Relaxed structures: BaSrRuTiO6

The Ru and Ti atoms of BaSrRuTiO6 were arranged in different patterns on the sites that they share. All patterns used one cell of 20 atoms with 4 of these sites, and the atoms and the lattice relaxed.

BaSrRuTiO6 (I-4m2), spin-polarized, relaxed in PBE:
{"group": "I-4m2", "cell": {"a": 5.638, "c": 7.962}, "sites": [["Ba", "2c", 0, 0.5, 0.25], ["O", "4e", 0, 0, 0.2486], ["O", "8g", 0.2486, 0.2486, 0], ["Ru", "2b", 0, 0, 0.5], ["Sr", "2d", 0, 0.5, 0.75], ["Ti", "2a", 0, 0, 0]]}
